Crystal record: Sc2MnCuIn4 (Amm2)

This crystal was built from Sc2MnCuGa4 (Amm2) by replacing Ga by In.

VASP relaxed the cell in PBEsol, with PBE PAW potentials (Sc_sv, Mn_pv, Cu, In_d), a 500 eV cutoff, Gaussian smearing of 0.1 eV. That geometry also served for r2SCAN (GPAW).

Computing times, on virtual CPUs of a shared Intel Xeon server
Method | k-points | One run
PBEsol (VASP) | 6×10×10 | not given
r2SCAN (GPAW) | 6×10×10 | 17 min on 8 CPUs
v2-sregTM (VASP) | 6×10×10 | not given
PBEsol+DMFT (w2dynamics) | 8×8×6 | not given
One run is the wall time to compute the 8-atom cell from scratch, at fixed geometry with those k-points, plus any analysis of its bands, orbitals and charges, which differs between methods. DMFT's k-points and times are for primitive cells, which can have fewer atoms, and one run covers its bands and all the iterations of its loop.

The formation energy's elemental references include antiferromagnetic fcc Mn. The density of states is a broadened average over interpolated bands, and can be 20% or more from the value at the Fermi level itself. The spins were started parallel, and another order may lie lower.

Formation energy (eV/atom): PBEsol gives −0.204
Spin moment per atom (μB): PBEsol gives 0.31, r2SCAN gives 0.37
Volume per atom (Å³): PBEsol gives 19.54
Density of states at E_F (states/eV per atom): PBEsol gives 0.70, r2SCAN gives 0.59

It has no band gap in PBEsol, and the states at the Fermi level are mainly Sc d and Mn d. The machine-learned potential SevenNet-l3i5 has no result, as it relaxes the crystal to another structure. Dynamical mean-field theory (PBEsol+DMFT in w2dynamics; U = 6 eV and J = 0.76 eV on Mn d) describes the paramagnet at 600 K. Such results depend on U and J. The paramagnet is a bad metal, in which d electrons of Mn scatter too strongly to form quasiparticles, so it has no mass enhancement. It has unscreened d moments of up to 2.9 μB.

The crystal is orthorhombic (Amm2). Its primitive cell in extended XYZ format, in Å:
8
Lattice="7.176 0 0 0 2.1182 5.1418 0 -2.1182 5.1418" pbc="T T T"
Sc 0 0 0.047
Sc 3.588 0 1.517
Mn 0 0 2.919
Cu 3.588 0 8.891
In 1.486 0 7.299
In 5.69 0 7.299
In 2.145 0 4.499
In 5.031 0 4.499